Relaxed structures: Ag12Sn3Sb

In Ag12Sn3Sb, every Ag atom was replaced by Cu, Pd or Au. Each began in the structure of Ag12Sn3Sb, and the atoms and the lattice relaxed within its symmetry.

Ag12Sn3Sb (Fmm2), relaxed in PBEsol (VASP):
{"group": "Fmm2", "cell": {"a": 9.553, "b": 11.849, "c": 10.323}, "sites": [["Ag", "8c", 0, 0.1255, 0.4198], ["Ag", "8c", 0, 0.1263, 0.9177], ["Ag", "8c", 0, 0.2497, 0.6633], ["Ag", "8d", 0.2484, 0, 0.8382], ["Ag", "16e", 0.2485, 0.1252, 0.5808], ["Sb", "4a", 0, 0, 0.166], ["Sn", "4a", 0, 0, 0.6668], ["Sn", "8b", 0.25, 0.25, 0.3331]]}

Cu12Sn3Sb (Fmm2), held on the lattice of Ag12Sn3Sb, relaxed in PBEsol (VASP):
{"group": "Fmm2", "cell": {"a": 9.553, "b": 11.848, "c": 10.323}, "sites": [["Cu", "8c", 0, 0.1097, 0.4358], ["Cu", "8c", 0, 0.1099, 0.926], ["Cu", "8c", 0, 0.2465, 0.1168], ["Cu", "8d", 0.2478, 0, 0.3833], ["Cu", "16e", 0.2475, 0.1409, 0.569], ["Sb", "4a", 0, 0, 0.1733], ["Sn", "4a", 0, 0, 0.6767], ["Sn", "8b", 0.25, 0.25, 0.3252]]}
